Relaxed structures: In3GaN3As

Shear strain was applied to In3GaN3As between [0001] and [11-20]. The strain is the decrease of the right angle between them, in hundredths of a radian. Indices refer to the conventional cell of the ordered crystal (P3m1). Only the atoms relaxed in the strained cells.

In3GaN3As (P3m1), +1.5% shear strain between [0001] and [11-20], relaxed in PBEsol:
8
Lattice="0.0134 1.7848 -3.0914 0.0134 1.7848 3.0914 12.3036 0.0923 0" pbc="T T T"
In 3.057 1.781 -1.03
N 5.261 1.773 -1.029
In 9.688 1.925 -1.033
N 11.821 1.879 -1.03
In 0.216 1.783 1.031
N 2.379 1.786 1.031
Ga 5.726 1.768 1.032
As 8.221 1.932 1.028

In3GaN3As (P3m1), +3% shear strain between [0001] and [11-20], relaxed in PBEsol:
8
Lattice="0.0268 1.7848 -3.0914 0.0268 1.7848 3.0914 12.3036 0.1845 0" pbc="T T T"
In 3.071 1.785 -1.03
N 5.275 1.775 -1.029
In 9.7 2.04 -1.029
N 11.835 1.976 -1.031
In 0.229 1.784 1.03
N 2.394 1.793 1.03
Ga 5.743 1.766 1.03
As 8.228 2.054 1.03

In3GaN3As (P3m1), +4.5% shear strain between [0001] and [11-20], relaxed in PBEsol:
8
Lattice="0.0402 1.7848 -3.0914 0.0402 1.7848 3.0914 12.3036 0.2768 0" pbc="T T T"
In 3.086 1.794 -1.029
N 5.289 1.788 -1.026
In 9.714 2.137 -1.03
N 11.85 2.075 -1.032
In 0.243 1.786 1.029
N 2.408 1.806 1.031
Ga 5.759 1.775 1.031
As 8.235 2.158 1.025
